Tetragonal LaVNiP2 from first principles

The starting structure is a calculated one from the Alexandria database (agm005021680).

How was it computed?
The geometry is from r2SCAN (our DFT code, 500 eV cutoff) under symmetry constraints. Single-point runs followed with the hybrid HSE06 (our DFT code). Values from PBEsol (our DFT code) follow a separate relaxation.

Computing times, on virtual CPUs of a shared AMD EPYC server
Method | k-points | One run
r2SCAN (our DFT code) | 10×10×10 | 88 s on 1 CPU
r2SCAN (VASP) | 10×10×10 | not given
PBEsol (our DFT code) | 10×10×10 | 62 s on 1 CPU
r2SCAN+rVV10 (our DFT code) | 10×10×10 | 79 s on 1 CPU
HSE06 (our DFT code) | 10×10×10 | 67 s on 16 CPUs
One run is the wall time to compute the 5-atom cell from scratch, at fixed geometry with those k-points, plus any analysis of its bands, orbitals and charges, which differs between methods.

r2SCAN tends to overstate a metal's moments. The formation energy's elemental references include orthorhombic P. HSE06 tends to make a metal's bands too wide and its moments too large, so a GGA is often nearer to measurement. The density of states is a broadened average over interpolated bands, and can be 20% or more from the value at the Fermi level itself. Bulk LaVNiP2 was computed with parallel spins. At its relaxed geometry under PBEsol, one antiparallel start ends within 15 meV per magnetic atom, so the true order is left open. That test may not hold for r2SCAN, which finds much larger moments.

Where are the atoms?
{"space_group": "I-4m2 (No. 119)", "abc_angstrom": [3.851, 3.851, 11.727], "angles": [90, 90, 90], "sites": [["P", "4e", 0, 0, 0.3592], ["V", "2d", 0.5, 0, 0.25], ["Ni", "2c", 0, 0.5, 0.25], ["La", "2a", 0, 0, 0]]}

What is known of its stability?
At 0 K, PBEsol finds no imaginary vibration at the zone centre.

What does the calculation predict?
Formation energy (eV/atom): r2SCAN gives −1.125, PBEsol gives −1.043
Spin moment per atom (μB): r2SCAN gives 0.40, HSE06 gives 0.40, PBEsol gives 0.25
Volume per atom (Å³): r2SCAN gives 17.40, PBEsol gives 16.58
Bulk modulus (GPa): PBEsol gives 108
Density of states at E_F (states/eV per atom): r2SCAN gives 0.33, HSE06 gives 0.21, PBEsol gives 0.85
Shear modulus (GPa): PBEsol gives 52

It has no band gap in r2SCAN. It has none in HSE06 either. PBEsol+DMFT in the program w2dynamics has no result, as it moved more charge than its fixed density allows.